Relaxed structures: Cu2O

Films of Cu2O with (111) faces were cut to different thicknesses. Each has the bulk's composition, and bare surfaces. The in-plane lattice was held at the bulk's, and all atoms relaxed.

The (111) surface of Cu2O (Pn-3m), 5.0 Å film, relaxed in PBE (GPAW):
12
Lattice="6.1115 0 0 -3.0558 5.2927 0 0 0 16.7425" pbc="T T F"
O 3.056 1.764 6.349
Cu 3.056 0.062 7.038
Cu 1.581 2.616 7.038
Cu 4.53 2.616 7.038
Cu 0 0 7.33
O 0 3.528 7.483
O 0 0 9.26
Cu 0 3.528 9.412
Cu 1.581 0.913 9.704
Cu 4.53 0.913 9.704
Cu 3.056 3.467 9.704
O 3.056 1.764 10.393

The (111) surface of Cu2O (Pn-3m), 7.5 Å film, relaxed in PBE (GPAW):
18
Lattice="6.1115 0 0 -3.0558 5.2927 0 0 0 19.2376" pbc="T T F"
O 3.056 1.764 6.468
Cu 0 0 7.109
Cu 3.056 0.058 7.182
Cu 1.578 2.617 7.182
Cu 4.534 2.617 7.182
O 0 3.528 7.71
O 0 0 9.013
Cu 1.528 0.882 9.619
Cu 4.584 0.882 9.619
Cu 0 3.528 9.619
Cu 3.056 3.528 9.619
O 3.056 1.764 10.224
O 0 3.528 11.528
Cu 0 1.706 12.055
Cu 3.056 1.764 12.129
Cu -1.578 4.44 12.055
Cu 1.578 4.44 12.055
O 0 0 12.769

The (111) surface of Cu2O (Pn-3m), 10.0 Å film, relaxed in PBE (GPAW):
24
Lattice="6.1115 0 0 -3.0558 5.2927 0 0 0 21.7326" pbc="T T F"
O 3.056 1.764 6.429
Cu 3.056 0.063 7.134
Cu 1.582 2.615 7.134
Cu 4.529 2.615 7.134
Cu 0 0 7.165
O 0 3.528 7.612
O 0 0 9.071
Cu 0 3.528 9.502
Cu 1.53 0.884 9.698
Cu 4.581 0.884 9.698
Cu 3.056 3.526 9.698
O 3.056 1.764 10.346
O 0 3.528 11.387
Cu 0 1.767 12.035
Cu -1.525 4.409 12.035
Cu 1.525 4.409 12.035
Cu 3.056 1.764 12.23
O 0 0 12.661
O 3.056 1.764 14.121
Cu 0 0 14.568
Cu -1.473 2.678 14.598
Cu 1.473 2.678 14.598
Cu 0 5.23 14.598
O 0 3.528 15.303

The (111) surface of Cu2O (Pn-3m), 12.5 Å film, relaxed in PBE (GPAW):
30
Lattice="6.1115 0 0 -3.0558 5.2927 0 0 0 24.2276" pbc="T T F"
O 3.056 1.764 6.437
Cu 0 0 7.137
Cu 3.056 0.059 7.142
Cu 1.579 2.617 7.142
Cu 4.532 2.617 7.142
O 0 3.528 7.645
O 0 0 9.046
Cu 0 3.528 9.544
Cu 1.522 0.879 9.664
Cu 4.59 0.879 9.664
Cu 3.056 3.536 9.664
O 3.056 1.764 10.251
O 0 3.528 11.434
Cu 0 1.764 12.114
Cu 3.056 1.764 12.114
Cu -1.528 4.411 12.114
Cu 1.528 4.411 12.114
O 0 0 12.793
O 3.056 1.764 13.977
Cu -1.522 2.65 14.563
Cu 1.522 2.65 14.563
Cu 0 5.286 14.563
Cu 0 0 14.684
O 0 3.528 15.181
O 0 0 16.583
Cu 1.579 0.912 17.086
Cu 4.532 0.912 17.086
Cu 0 3.528 17.091
Cu 3.056 3.469 17.086
O 3.056 1.764 17.791
